Relaxed structures: Mg2SnGeP4

In Mg2SnGeP4, a fraction x of the P atoms was replaced by As. Every composition used one cell of 8 atoms with 4 of these sites, and the atoms and the lattice relaxed.

Mg2SnGeP4 (I-4), relaxed in SCAN+rVV10 (VASP):
{"group": "I-4", "cell": {"a": 5.801, "c": 11.049}, "sites": [["Ge", "2c", 0, 0.5, 0.25], ["Mg", "2a", 0, 0, 0], ["Mg", "2d", 0, 0.5, 0.75], ["P", "8g", 0.2342, 0.2656, 0.369], ["Sn", "2b", 0, 0, 0.5]]}

Mg2SnGeAsP3 (P1), relaxed in PBEsol (our DFT code):
8
Lattice="-2.9262 2.9248 5.5655 2.9611 -2.9153 5.5788 2.9323 2.9215 -5.5605" pbc="T T T"
P 1.582 1.396 -1.457
P 1.395 4.308 1.469
Mg 2.902 -0.025 2.841
Ge 0.035 2.961 2.803
P 1.373 1.57 4.126
Mg -2.877 2.883 5.507
Sn -0.005 0.029 5.566
As 1.589 -1.4 7.035

Mg2SnGeAs2P2 (C2), relaxed in PBEsol (our DFT code):
{"group": "C2", "cell": {"a": 8.347, "b": 11.272, "c": 5.867, "beta": 134.41}, "sites": [["As", "4c", 0.2341, 0.131, 0.9782], ["Ge", "2b", 0, 0.2526, 0.5], ["Mg", "2a", 0, 0.9896, 0], ["Mg", "2b", 0, 0.7581, 0.5], ["P", "4c", 0.2281, 0.3694, 0.492], ["Sn", "2a", 0, 0.4989, 0]]}

Mg2SnGeAs2P2 (C2), relaxed in SCAN+rVV10 (VASP):
{"group": "C2", "cell": {"a": 8.321, "b": 11.288, "c": 5.857, "beta": 134.49}, "sites": [["As", "4c", 0.2338, 0.131, 0.9779], ["Ge", "2b", 0, 0.2532, 0.5], ["Mg", "2a", 0, 0.9908, 0], ["Mg", "2b", 0, 0.7572, 0.5], ["P", "4c", 0.2301, 0.3693, 0.4947], ["Sn", "2a", 0, 0.498, 0]]}

Mg2SnGeAs3P (P1), relaxed in PBEsol (our DFT code):
8
Lattice="-2.9982 2.9881 5.7001 2.99 -2.9503 5.676 3.0046 2.9568 -5.6803" pbc="T T T"
As 1.595 1.396 -1.48
As 1.429 4.412 1.505
Mg 2.962 0.066 2.888
Ge 0.038 2.956 2.869
P 1.383 1.581 4.204
Mg 2.953 2.946 5.637
Sn 0.023 0.044 5.682
As 1.599 -1.404 7.168

Mg2SnGeAs4 (I-4), relaxed in SCAN+rVV10 (VASP):
{"group": "I-4", "cell": {"a": 5.998, "c": 11.529}, "sites": [["As", "8g", 0.2352, 0.7388, 0.1307], ["Ge", "2c", 0, 0.5, 0.25], ["Mg", "2a", 0, 0, 0], ["Mg", "2d", 0, 0.5, 0.75], ["Sn", "2b", 0, 0, 0.5]]}
